Relaxed structures: GeSiO4

Biaxial strain was applied to GeSiO4 in the (110) plane. Positive strain is tensile. The atoms and the rest of the lattice relaxed, so that the only stress is the imposed one.

GeSiO4 (I-4), -1.5% biaxial strain in the (110) plane, relaxed in PBE (GPAW):
{"group": "C2", "cell": {"a": 7.018, "b": 7.405, "c": 5.021, "beta": 134.3}, "sites": [["Ge", "2a", 0, 0.001, 0], ["O", "4c", 0.1391, 0.1291, 0.3989], ["O", "4c", 0.2361, 0.3701, 0.8743], ["Si", "2b", 0, 0.2506, 0.5]]}

GeSiO4 (I-4), -0.75% biaxial strain in the (110) plane, relaxed in PBE (GPAW):
{"group": "C2", "cell": {"a": 7.071, "b": 7.462, "c": 5.029, "beta": 134.65}, "sites": [["Ge", "2a", 0, 0.0004, 0], ["O", "4c", 0.1363, 0.1295, 0.3968], ["O", "4c", 0.2375, 0.3702, 0.8732], ["Si", "2b", 0, 0.2503, 0.5]]}

GeSiO4 (I-4), +0.75% biaxial strain in the (110) plane, relaxed in PBE (GPAW):
{"group": "C2", "cell": {"a": 7.091, "b": 7.574, "c": 5.044, "beta": 134.64}, "sites": [["Ge", "2a", 0, 0.9996, 0], ["O", "4c", 0.131, 0.8702, 0.391], ["O", "4c", 0.238, 0.6301, 0.8685], ["Si", "2b", 0, 0.7497, 0.5]]}

GeSiO4 (I-4), +1.5% biaxial strain in the (110) plane, relaxed in PBE (GPAW):
{"group": "C2", "cell": {"a": 7.058, "b": 7.631, "c": 5.051, "beta": 134.29}, "sites": [["Ge", "2a", 0, 0.9992, 0], ["O", "4c", 0.1286, 0.8702, 0.3873], ["O", "4c", 0.2373, 0.6304, 0.8649], ["Si", "2b", 0, 0.7495, 0.5]]}

GeSiO4 (I-4), +1.5% biaxial strain in the (110) plane, other dimensions held, relaxed in PBE (GPAW):
{"group": "C2", "cell": {"a": 7.124, "b": 7.631, "c": 5.076, "beta": 134.57}, "sites": [["Ge", "2a", 0, 0.9995, 0], ["O", "4c", 0.1257, 0.8701, 0.3851], ["O", "4c", 0.2382, 0.6303, 0.8632], ["Si", "2b", 0, 0.7497, 0.5]]}
